Crystal record: LiAlI4 (P-4m2)

This crystal was built from LiGaI4 (P-4m2; itself made from HgI2 by substitution) by replacing Ga by Al.

Method
PBE+D3(BJ): plane-wave DFT (GPAW), gave the structure
PBE0: hybrid DFT (PySCF), at the PBE+D3(BJ) geometry
PET-OMat-S+D3(BJ): machine-learned potential, relaxed for itself

Computing times, on virtual CPUs of a shared server
Method | k-points | One run
PBE+D3(BJ) (GPAW) | 6×6×3 | 32 s on 2 CPUs
r2SCAN+rVV10 (VASP) | 6×6×3 | not given
PBE0 (PySCF) | 3×3×2 | not given
PET-OMat-S+D3(BJ) | n/a | under 1 s on 1 CPU
One run is the wall time to compute the 6-atom cell from scratch, at fixed geometry with those k-points, plus any analysis of its bands, orbitals and charges, which differs between methods.

Spin-orbit coupling is left out of the properties listed below, though the crystal holds I. The formation energy's elemental references include the I2 molecule.

Structure
The crystal is tetragonal (P-4m2). Its primitive cell in extended XYZ format, in Å:
6
Lattice="0 -4.4863 0 4.4863 0 0 0 0 9.9113" pbc="T T T"
Li 0 0 4.956
Al 2.243 -2.243 0
I 2.243 0 1.428
I 2.243 0 6.504
I 0 -2.243 3.408
I 0 -2.243 8.483

Li has 4 I at 2.73 Å; Al has 4 I at 2.66 Å.

Properties
Property | PBE+D3(BJ) | PBE0 | PET-OMat-S+D3(BJ)
Band gap (eV) | 0.17 | 1.40 | n/a
Formation energy (eV/atom) | −0.892 | n/a | −0.886
Volume per atom (Å³) | 33.25 | n/a | 33.07
Highest TO phonon at Γ (cm⁻¹) | 323 | n/a | 320

The PBE+D3(BJ) gap is so narrow that the bands may be crossed or inverted. RevPBE+D3(BJ) in the program Quantum ESPRESSO has no result, as it relaxes the crystal to another structure. G0W0@LDA in the program ABINIT has no result, as it failed a test of convergence.

Stability
At 0 K, PBE+D3(BJ) finds it unstable against strain.